Computed properties of Hf4S7Te (R3m)

Hf4S7Te was built from Sn4S7Te (R3m; itself made from SnS2 by substitution) by replacing Sn by Hf.

The geometry is from PBEsol (VASP, 450 eV cutoff) under symmetry constraints. Single-point runs followed with GLLB-SC (GPAW). Values from the machine-learned potential MACE-MPA-0 follow a separate relaxation.

Computing times, on virtual CPUs of a shared server
Method | k-points | One run
PBEsol (VASP) | 4×4×4 | not given
GLLB-SC (GPAW) | 4×4×4 | 3.2 min on 2 CPUs
MACE-MPA-0 | n/a | under 1 s on 1 CPU
One run is the wall time to compute the 12-atom cell from scratch, at fixed geometry with those k-points, plus any analysis of its bands, orbitals and charges, which differs between methods.

Spin-orbit coupling is left out of the properties listed below, though the crystal holds Te. The formation energy's elemental references include the S8 molecule.

{"space_group": "R3m (No. 160, hexagonal axes)", "abc_angstrom": [7.365, 7.365, 17.61], "angles": [90, 90, 120], "sites": [["S", "9b", 0.012, 0.506, 0.1284], ["S", "3a", 0, 0, 0.6257], ["S", "9b", 0.3178, 0.1589, 0.2909], ["Hf", "9b", 0.1705, 0.341, 0.2116], ["Hf", "3a", 0, 0, 0.3766], ["Te", "3a", 0, 0, 0.1052]]}

At 0 K, MACE-MPA-0 finds no imaginary vibration at the zone centre.

Property | Method and value
Band gap (eV) | PBEsol gives 0.09, GLLB-SC gives 0.71
Formation energy (eV/atom) | PBEsol gives −1.489, MACE-MPA-0 gives −1.471
Volume per atom (Å³) | PBEsol gives 22.98, MACE-MPA-0 gives 24.37
Bulk modulus (GPa) | MACE-MPA-0 gives 38

The PBEsol gap is so narrow that the bands may be crossed or inverted.